Trigonal KLiCu2Te2 from first principles

KLiCu2Te2 was modelled from NaLiAu2Te2 (P-3m1; itself made from NaAuTe by substitution) by replacing Au by Cu, then replacing Na by K.

Method
Structure relaxed by PBE in the program GPAW. Also run on that structure: LAK (VASP). Relaxed separately: the machine-learned potential PET-OMAD-S and PBEsol (VASP).

Computing times, on virtual CPUs of a shared server
Method | k-points | One run
PBE (GPAW) | 10×10×5 | 3.4 min on 2 CPUs
PBEsol (VASP) | 10×10×5 | not given
LAK (VASP) | 10×10×5 | not given
PET-OMAD-S | n/a | under 1 s on 1 CPU
One run is the wall time to compute the 6-atom cell from scratch, at fixed geometry with those k-points, plus any analysis of its bands, orbitals and charges, which differs between methods.

Spin-orbit coupling is left out of the properties listed below, though the crystal holds Te. In PBE, the conduction edge lies off the points of symmetry and was only roughly located, which at times puts the electron mass 10% or more off.

Structure
data_KLiCu2Te2
_symmetry_space_group_name_H-M 'P-3m1'
_symmetry_Int_Tables_number 164
_cell_length_a 4.421
_cell_length_b 4.421
_cell_length_c 8.448
_cell_angle_alpha 90
_cell_angle_beta 90
_cell_angle_gamma 120
loop_
_atom_site_label
_atom_site_fract_x
_atom_site_fract_y
_atom_site_fract_z
Li1 0 0 0.5
K1 0 0 0
Te1 0.6667 0.3333 0.2889
Cu1 0.3333 0.6667 0.375

Stability
At 0 K, PBE finds no imaginary vibration at the zone centre, though PET-OMAD-S finds almost no stiffness against one strain.

Properties
Property | PBE | PET-OMAD-S | LAK | PBEsol
Band gap (eV) | 0.77 | n/a | 1.30 | 0.81
Formation energy (eV/atom) | −0.566 | −0.538 | n/a | −0.547
Volume per atom (Å³) | 23.84 | 22.51 | n/a | 22.51
Harmonic-mean electron mass (m_e) | 0.158 | n/a | n/a | 0.161
Harmonic-mean hole mass (m_e) | 0.24 | n/a | n/a | 0.25
Highest TO phonon at Γ (cm⁻¹) | 270 | 305 | n/a | n/a

In PBE the gap is nearly direct; the valence edge is mainly Cu d and Te p; the conduction edge is mainly Cu s and Te s.